Relaxed structures: AuAg4Al

Films of AuAg4Al were cut with (010) or (100) faces. Each has the bulk's composition, and bare surfaces. Indices refer to the conventional cell of the ordered crystal (Cmmm). On the tetragonal axes of the simpler crystal in which Al and Au aren't told apart, (010) is of the type {001} and (100) is of the type {110}. The in-plane lattice was held at the bulk's, and all atoms relaxed.

AuAg4Al (Cmmm), relaxed in r2SCAN+SOC (our DFT code):
{"group": "Cmmm", "cell": {"a": 3.915, "b": 12.744, "c": 4.045}, "sites": [["Ag", "4i", 0, 0.333, 0], ["Ag", "4j", 0, 0.1631, 0.5], ["Al", "2c", 0, 0.5, 0.5], ["Au", "2a", 0, 0, 0]]}

AuAg4Al (Cmmm), relaxed in WC (SIESTA):
{"group": "Cmmm", "cell": {"a": 3.91, "b": 12.674, "c": 4.043}, "sites": [["Ag", "4i", 0, 0.3325, 0], ["Ag", "4j", 0, 0.1641, 0.5], ["Al", "2c", 0, 0.5, 0.5], ["Au", "2a", 0, 0, 0]]}

The (010) surface of AuAg4Al (Cmmm), 12.5 Å film, relaxed in r2SCAN (our DFT code):
12
Lattice="4.0471 0 0 0 3.923 0 0 0 23.4013" pbc="T T F"
Ag 0 0 6.467
Ag 2.024 1.961 6.494
Al 2.024 0 8.497
Au 0 1.961 8.547
Ag 0 0 10.647
Ag 2.024 1.961 10.606
Ag 2.024 0 12.795
Ag 0 1.961 12.754
Au 0 0 14.855
Al 2.024 1.961 14.904
Ag 2.024 0 16.908
Ag 0 1.961 16.934

The (010) surface of AuAg4Al (Cmmm), 12.5 Å film, relaxed in PBEsol (our DFT code):
12
Lattice="4.0244 0 0 0 3.9005 0 0 0 23.4013" pbc="T T F"
Ag 0 0 6.559
Ag 2.012 1.95 6.59
Al 2.012 0 8.567
Au 0 1.95 8.599
Ag 2.012 1.95 10.622
Ag 0 0 10.667
Ag 0 1.95 12.734
Ag 2.012 0 12.779
Au 0 0 14.802
Al 2.012 1.95 14.834
Ag 2.012 0 16.811
Ag 0 1.95 16.843

The (010) surface of AuAg4Al (Cmmm), 12.5 Å film, relaxed in r2SCAN+SOC (our DFT code):
12
Lattice="4.0426 0 0 0 3.9176 0 0 0 23.4013" pbc="T T F"
Ag 0 0 6.473
Ag 2.021 1.959 6.502
Al 2.021 0 8.502
Au 0 1.959 8.549
Ag 0 0 10.647
Ag 2.021 1.959 10.604
Ag 2.021 0 12.797
Ag 0 1.959 12.754
Au 0 0 14.853
Al 2.021 1.959 14.899
Ag 2.021 0 16.9
Ag 0 1.959 16.928

The (010) surface of AuAg4Al (Cmmm), 12.5 Å film, relaxed in WC (SIESTA):
12
Lattice="4.0422 0 0 0 3.9104 0 0 0 23.4013" pbc="T T F"
Ag 0 0 6.475
Ag 2.021 1.955 6.505
Al 2.021 0 8.528
Au 0 1.955 8.56
Ag 2.021 1.955 10.621
Ag 0 0 10.659
Ag 0 1.955 12.742
Ag 2.021 0 12.781
Au 0 0 14.841
Al 2.021 1.955 14.873
Ag 2.021 0 16.896
Ag 0 1.955 16.927

The (100) surface of AuAg4Al (Cmmm), 7.8 Å film, relaxed in r2SCAN (our DFT code):
24
Lattice="12.754 0 0 0 4.0471 0 0 0 18.8669" pbc="T T F"
Ag 1.933 0 6.446
Ag 10.821 0 6.446
Ag 4.209 2.024 6.418
Ag 8.545 2.024 6.418
Au 6.377 0 6.641
Al 0 2.024 6.677
Al 6.377 2.024 8.316
Ag 4.134 0 8.373
Ag 8.62 0 8.373
Ag 2.088 2.024 8.462
Ag 10.666 2.024 8.462
Au 0 0 8.655
Au 6.377 0 10.212
Ag 4.289 2.024 10.405
Ag 8.465 2.024 10.405
Ag 2.243 0 10.494
Ag 10.511 0 10.494
Al 0 2.024 10.551
Au 0 0 12.226
Al 6.377 2.024 12.19
Ag 4.444 0 12.421
Ag 8.31 0 12.421
Ag 2.168 2.024 12.449
Ag 10.586 2.024 12.449

The (100) surface of AuAg4Al (Cmmm), 7.8 Å film, relaxed in PBEsol (our DFT code):
24
Lattice="12.5332 0 0 0 4.0244 0 0 0 18.8669" pbc="T T F"
Ag 1.916 0 6.486
Ag 10.618 0 6.486
Ag 4.137 2.012 6.454
Ag 8.396 2.012 6.454
Au 6.267 0 6.633
Al 0 2.012 6.686
Al 6.267 2.012 8.318
Ag 4.068 0 8.383
Ag 8.465 0 8.383
Ag 2.043 2.012 8.478
Ag 10.49 2.012 8.478
Au 0 0 8.658
Au 6.267 0 10.209
Ag 4.223 2.012 10.389
Ag 8.31 2.012 10.389
Ag 2.199 0 10.484
Ag 10.334 0 10.484
Al 0 2.012 10.549
Au 0 0 12.233
Al 6.267 2.012 12.181
Ag 4.351 0 12.381
Ag 8.182 0 12.381
Ag 2.129 2.012 12.413
Ag 10.404 2.012 12.413

The (100) surface of AuAg4Al (Cmmm), 7.8 Å film, relaxed in r2SCAN+SOC (our DFT code):
24
Lattice="12.7415 0 0 0 4.0426 0 0 0 18.8669" pbc="T T F"
Ag 1.941 0 6.448
Ag 10.8 0 6.448
Ag 4.221 2.021 6.423
Ag 8.521 2.021 6.423
Au 6.371 0 6.668
Al 0 2.021 6.69
Al 6.371 2.021 8.329
Ag 4.133 0 8.38
Ag 8.608 0 8.38
Ag 2.088 2.021 8.459
Ag 10.653 2.021 8.459
Au 0 0 8.643
Au 6.371 0 10.224
Ag 4.283 2.021 10.408
Ag 8.459 2.021 10.408
Ag 2.238 0 10.487
Ag 10.504 0 10.487
Al 0 2.021 10.538
Au 0 0 12.199
Al 6.371 2.021 12.177
Ag 4.429 0 12.419
Ag 8.312 0 12.419
Ag 2.15 2.021 12.444
Ag 10.591 2.021 12.444

The (100) surface of AuAg4Al (Cmmm), 7.8 Å film, relaxed in WC (SIESTA):
24
Lattice="12.6776 0 0 0 4.0422 0 0 0 18.8669" pbc="T T F"
Ag 4.18 2.021 6.432
Ag 8.497 2.021 6.432
Ag 1.932 0 6.459
Ag 10.746 0 6.459
Au 6.339 0 6.627
Al 0 2.021 6.645
Al 6.339 2.021 8.335
Ag 4.101 0 8.373
Ag 8.577 0 8.373
Ag 2.07 2.021 8.476
Ag 10.607 2.021 8.476
Au 0 0 8.671
Au 6.339 0 10.196
Ag 4.268 2.021 10.39
Ag 8.409 2.021 10.39
Ag 2.238 0 10.494
Ag 10.44 0 10.494
Al 0 2.021 10.532
Au 0 0 12.24
Al 6.339 2.021 12.222
Ag 4.407 0 12.408
Ag 8.271 0 12.408
Ag 2.159 2.021 12.435
Ag 10.519 2.021 12.435
